Relaxed structures: CdS

One point defect at a time was put into strained CdS: S vacancy; Li interstitial. The perfect cell has 32 atoms. Its lattice was held, and the atoms relaxed.

CdS (R3m), under -0.75% of biaxial strain in the (111) plane, relaxed in PBEsol:
{"group": "R3m", "cell": {"a": 4.094, "c": 10.144}, "sites": [["Cd", "3a", 0, 0, 0.0009], ["S", "3a", 0, 0, 0.2491]]}

A neutral S vacancy in CdS (R3m), under -0.75% of biaxial strain in the (111) plane, 32-atom cell, relaxed in PBEsol:
{"group": "R3m", "cell": {"a": 16.374, "c": 10.144}, "sites": [["Cd", "3a", 0, 0, 0.4596], ["Cd", "9b", 0.0844, 0.1688, 0.1655], ["Cd", "9b", 0.1268, 0.0634, 0.8279], ["Cd", "9b", 0.167, 0.3339, 0.8306], ["Cd", "18c", 0.0022, 0.2556, 0.5079], ["S", "9b", 0.0855, 0.1711, 0.4173], ["S", "9b", 0.165, 0.0825, 0.0788], ["S", "9b", 0.1683, 0.3366, 0.0829], ["S", "18c", 0.0942, 0.4248, 0.4226]]}
